Relaxed structures: Ag3Sn

The outermost plane of Sn on both faces of a (0001) film of Ag3Sn was replaced by In, Pb or Bi. The film has 12 atoms in its cell. They relaxed, at the in-plane lattice that an earlier step gave it.

A (0001) film of Ag3Sn, about 7 Å thick, relaxed in PBEsol (VASP):
12
Lattice="5.934 0 0 -2.967 5.139 0 0 0 17.7472" pbc="T T F"
Sn 2.967 1.713 6.414
Ag 0 1.694 6.498
Ag -1.5 4.292 6.498
Ag 1.5 4.292 6.498
Ag 1.481 0.855 8.874
Ag 4.453 0.855 8.874
Sn 0 3.426 8.874
Ag 2.967 3.429 8.874
Ag 0 1.694 11.249
Ag -1.5 4.292 11.249
Ag 1.5 4.292 11.249
Sn 2.967 1.713 11.333

A (0001) film of Ag3Sn, about 7 Å thick, with In for the outermost Sn, relaxed in PBEsol (VASP):
12
Lattice="5.934 0 0 -2.967 5.139 0 0 0 17.9163" pbc="T T F"
In 2.967 1.713 6.537
Ag 0 1.69 6.603
Ag -1.504 4.294 6.603
Ag 1.504 4.294 6.603
Ag 1.484 0.857 8.958
Ag 4.45 0.857 8.958
Sn 0 3.426 8.958
Ag 2.967 3.426 8.958
Ag 0 1.69 11.313
Ag -1.504 4.294 11.313
Ag 1.504 4.294 11.313
In 2.967 1.713 11.38

A (0001) film of Ag3Sn, about 7 Å thick, with Pb for the outermost Sn, relaxed in PBEsol (VASP):
12
Lattice="5.934 0 0 -2.967 5.139 0 0 0 17.9163" pbc="T T F"
Pb 2.967 1.713 6.318
Ag 0 1.686 6.606
Ag -1.507 4.296 6.606
Ag 1.507 4.296 6.606
Ag 1.494 0.863 8.958
Ag 4.44 0.863 8.958
Sn 0 3.426 8.958
Ag 2.967 3.413 8.958
Ag 0 1.686 11.31
Ag -1.507 4.296 11.31
Ag 1.507 4.296 11.31
Pb 2.967 1.713 11.598

A (0001) film of Ag3Sn, about 7 Å thick, with Bi for the outermost Sn, relaxed in PBEsol (VASP):
12
Lattice="5.934 0 0 -2.967 5.139 0 0 0 17.9163" pbc="T T F"
Bi 2.967 1.713 6.214
Ag 0 1.683 6.652
Ag -1.509 4.297 6.652
Ag 1.509 4.297 6.652
Ag 1.524 0.88 8.958
Ag 4.41 0.88 8.958
Sn 0 3.426 8.958
Ag 2.967 3.38 8.958
Ag 0 1.683 11.264
Ag -1.509 4.297 11.264
Ag 1.509 4.297 11.264
Bi 2.967 1.713 11.703
